Relaxed structures: NiTiO3

In NiTiO3, a fraction x of the Ni atoms was replaced by Mn. Every composition used one cell of 10 atoms with 2 of these sites, and the atoms and the lattice relaxed.

MnTiO3 (R-3), spin-polarized, not the ground state, relaxed in PBEsol (VASP):
{"group": "R-3", "cell": {"a": 5.107, "c": 14.014}, "sites": [["Mn", "6c", 0, 0, 0.3596], ["O", "18f", 0.0176, 0.3735, 0.421], ["Ti", "6c", 0, 0, 0.1472]]}
